Relaxed structures: Ga2TeS

In a sheet of Ga2TeS, a fraction x of the Te atoms was replaced by Se. Every composition used one cell of 12 atoms with 3 of these sites, and the atoms and the in-plane lattice relaxed.

A sheet of Ga2TeS, relaxed in r2SCAN (VASP):
12
Lattice="-5.798 3.3475 0 0 -6.695 0 0 0 17.7704" pbc="T T F"
Te -3.865 -2.232 6.523
Te 0 -2.232 6.523
Te -1.933 1.116 6.523
Ga -1.933 -3.347 7.875
Ga -3.865 0 7.875
Ga 0 0 7.875
Ga -1.933 -3.347 10.303
Ga -3.865 0 10.303
Ga 0 0 10.303
S 0 -4.463 11.24
S -1.933 -1.116 11.24
S -3.865 2.232 11.24

A sheet of Ga2TeS, relaxed in PBEsol (GPAW):
12
Lattice="-5.765 3.3284 0 0 -6.6569 0 0 0 17.7704" pbc="T T F"
Te -3.843 -2.219 6.498
Te 0 -2.219 6.498
Te -1.922 1.109 6.498
Ga -1.922 -3.328 7.871
Ga -3.843 0 7.871
Ga 0 0 7.871
Ga -1.922 -3.328 10.302
Ga -3.843 0 10.302
Ga 0 0 10.302
S 0 -4.438 11.269
S -1.922 -1.109 11.269
S -3.843 2.219 11.269

A sheet of Ga6Te2SeS3, relaxed in r2SCAN (VASP):
12
Lattice="-5.7029 3.2926 0 0 -6.5852 0 0 0 17.7303" pbc="T T F"
Te 0 -2.195 6.453
Te -1.901 1.098 6.453
Se -3.802 -2.195 6.699
Ga -5.66 -3.268 7.836
Ga -1.944 -3.268 7.836
Ga -3.802 -0.05 7.836
Ga -1.9 -3.293 10.267
Ga -3.802 0.002 10.267
Ga -0.001 -0.001 10.267
S -0.002 -4.389 11.237
S -1.899 -1.096 11.237
S -3.802 2.192 11.237

A sheet of Ga6Te2SeS3, relaxed in PBEsol (GPAW):
12
Lattice="-5.6788 3.2786 0 0 -6.5573 0 0 0 17.7303" pbc="T T F"
Te 0 -2.186 6.437
Te -1.893 1.093 6.437
Se -3.786 -2.186 6.655
Ga -5.634 -3.253 7.833
Ga -1.937 -3.253 7.833
Ga -3.786 -0.051 7.833
Ga -1.893 -3.278 10.266
Ga -3.786 0 10.266
Ga 0 0 10.266
S -0.003 -4.37 11.266
S -1.89 -1.091 11.266
S -3.786 2.182 11.266

A sheet of Ga6TeSe2S3, relaxed in r2SCAN (VASP):
12
Lattice="-5.6153 3.242 0 0 -6.484 0 0 0 17.6839" pbc="T T F"
Te -1.872 1.081 6.369
Se -3.744 -2.161 6.629
Se 0 -2.161 6.629
Ga -1.872 -3.201 7.791
Ga -3.779 -0.021 7.791
Ga -5.58 3.221 7.791
Ga -1.872 -3.244 10.223
Ga -3.742 0.001 10.223
Ga -0.001 0.001 10.223
S -0.001 -4.323 11.222
S -1.872 -1.079 11.222
S -3.742 2.161 11.222

A sheet of Ga6TeSe2S3, relaxed in PBEsol (GPAW):
12
Lattice="-5.5971 3.2315 0 0 -6.463 0 0 0 17.6839" pbc="T T F"
Te -1.866 1.077 6.358
Se -3.731 -2.154 6.594
Se 0 -2.154 6.594
Ga -1.866 -3.19 7.787
Ga -3.767 -0.021 7.787
Ga -5.561 3.211 7.787
Ga -1.866 -3.232 10.223
Ga -3.731 0 10.223
Ga 0 0 10.223
S -0.002 -4.31 11.252
S -1.866 -1.075 11.252
S -3.73 2.153 11.252

A sheet of Ga2SeS, relaxed in r2SCAN (VASP):
12
Lattice="-5.533 3.1945 0 0 -6.389 0 0 0 17.6376" pbc="T T F"
Se -3.689 -2.13 6.553
Se 0 -2.13 6.553
Se -1.844 1.065 6.553
Ga -1.844 -3.195 7.745
Ga -3.689 0 7.745
Ga 0 0 7.745
Ga -1.844 -3.195 10.179
Ga -3.689 0 10.179
Ga 0 0 10.179
S 0 -4.259 11.205
S -1.844 -1.065 11.205
S -3.689 2.13 11.205
